Tetragonal VFeNi2 from first principles

VFeNi2 was built from VFePt2 (P4/mmm) by replacing Pt by Ni.

Method
Structure relaxed by PBEsol in the program VASP. Relaxed separately: the machine-learned potential PET-OMat-S.

Computing times, on virtual CPUs of a shared Intel Xeon server
Method | k-points | One run
PBEsol (VASP) | 10×10×10 | not given
rMS-RPBEl (VASP) | 10×10×10 | not given
TPSS (Quantum ESPRESSO) | 10×10×10 | 5.5 min on 12 CPUs
RPA@PBEsol (VASP) | n/a | not given
PET-OMat-S | n/a | under 1 s on 1 CPU
PBEsol+DMFT (w2dynamics) | 10×10×10 | not given
One run is the wall time to compute the 4-atom cell from scratch, at fixed geometry with those k-points, plus any analysis of its bands, orbitals and charges, which differs between methods. The RPA's time for a cell covers about twenty starts of its program, on the primitive cell and several k-meshes, which count as one run. DMFT's k-points and times are for primitive cells, which can have fewer atoms, and one run covers its bands and all the iterations of its loop.

Bulk VFeNi2 (VFeNi2) was computed with parallel spins. At its relaxed geometry under PBEsol, the lower of two antiparallel starts ends about 20 meV per magnetic atom higher, and no other order was tried.

Properties
Property | Method and value
Formation energy (eV/atom) | PET-OMat-S gives −0.188
Volume per atom (Å³) | PET-OMat-S gives 11.32
Bulk modulus (GPa) | PET-OMat-S gives 167

rSCAN in the program GPAW has no result, as it didn't converge within the allowed steps. Dynamical mean-field theory (PBEsol+DMFT in w2dynamics; U = 6.6 eV and J = 0.82 eV on Fe d; U = 8.5 eV and J = 0.93 eV on Ni d; U = 4.9 eV and J = 0.64 eV on V d) describes the paramagnet at 600 K. Such results depend on U and J. The paramagnet is a Fermi liquid. It has a mass enhancement of 1.7 and no large unscreened d moment.

Stability
At 0 K, PET-OMat-S finds no imaginary vibration in a supercell of 32 atoms. The RPA's numerical error is about 5 meV per atom in a crystal with a clear gap and 15 in one without (40 in a magnetic metal), or at times three times that, so it doesn't resolve smaller differences. Its formation energies count from magnetic elements whose own energies can be 0.1 to 0.2 eV per atom off. In RPA@PBEsol (VASP), at the PBEsol geometry and so with some strain energy, this crystal's formation energy from the elements is −0.118 eV/atom.

Structure
data_VFeNi2
_symmetry_space_group_name_H-M 'P4/mmm'
_symmetry_Int_Tables_number 123
_cell_length_a 3.439
_cell_length_b 3.439
_cell_length_c 3.649
_cell_angle_alpha 90
_cell_angle_beta 90
_cell_angle_gamma 90
loop_
_atom_site_label
_atom_site_fract_x
_atom_site_fract_y
_atom_site_fract_z
V1 0 0 0
Fe1 0.5 0.5 0
Ni1 0 0.5 0.5